Computed properties of Co3Cu3Sn2 (R3m)

The starting structure is that of Ni3Sn (Fm-3m), with Ni replaced by equal parts of Co and Cu in one ordered arrangement.

How was it computed?
PBEsol: plane-wave DFT, gave the structure
PET-OMat-S: machine-learned potential, relaxed for itself
r2SCAN+rVV10: meta-GGA DFT, at the PBEsol geometry

Computing times, on virtual CPUs of a shared Intel Xeon (Granite Rapids) server
Method | k-points | One run
PBEsol | 11×11×11 | 2.5 min on 12 CPUs
r2SCAN+rVV10 | 11×11×11 | 4.3 min on 6 CPUs
PET-OMat-S | n/a | under 1 s on 1 CPU
One run is the wall time to compute the 8-atom cell from scratch, at fixed geometry with those k-points, plus any analysis of its bands, orbitals and charges, which differs between methods.

A machine-learned potential finds that this structure, once disturbed, distorts and gains at least 36 meV per atom. The density of states is a broadened average over interpolated bands, and can be 20% or more from the value at the Fermi level itself. Bulk Co3Cu3Sn2 was computed with parallel spins. At its relaxed geometry under PBEsol, one antiparallel start ends within 15 meV per magnetic atom, so the true order is left open.

What does the calculation predict?
Property | PBEsol | PET-OMat-S | r2SCAN+rVV10
Formation energy (eV/atom) | 0.102 | 0.123 | n/a
Spin moment per atom (μB) | 0.32 | n/a | 0.57
Volume per atom (Å³) | 13.05 | 13.68 | n/a
Density of states at E_F (states/eV per atom) | 0.92 | n/a | 0.52

It has no band gap in PBEsol, and the states at the Fermi level are mainly Co d.

What is known of its stability?
At 0 K, PET-OMat-S finds almost no stiffness against one strain. In PBEsol it is unstable against its elements.

Where are the atoms?
{"space_group": "R3m (No. 160, hexagonal axes)", "abc_angstrom": [4.173, 4.173, 20.767], "angles": [90, 90, 120], "sites": [["Co", "3a", 0, 0, 0.7467], ["Co", "3a", 0, 0, 0.3805], ["Co", "3a", 0, 0, 0.8723], ["Cu", "3a", 0, 0, 0.1254], ["Cu", "3a", 0, 0, 0.2515], ["Cu", "3a", 0, 0, 0.623], ["Sn", "3a", 0, 0, 0.9995], ["Sn", "3a", 0, 0, 0.5011]]}